Relaxed structures: SiC

In SiC, every Si atom was replaced by Ge or Sn. Each began in the structure of SiC, and the atoms and the lattice relaxed within its symmetry.

SnC (P42/mnm), relaxed in PBEsol (Quantum ESPRESSO):
{"group": "P4_2/mnm", "cell": {"a": 6.144, "c": 3.563}, "sites": [["C", "4g", 0.1791, 0.8209, 0], ["Sn", "4f", 0.1811, 0.1811, 0]]}

GeC (P42/mnm), held on the lattice of SiC, relaxed in PBEsol (Quantum ESPRESSO):
{"group": "P4_2/mnm", "cell": {"a": 5.293, "c": 3.08}, "sites": [["C", "4g", 0.1832, 0.8168, 0], ["Ge", "4f", 0.1791, 0.1791, 0]]}
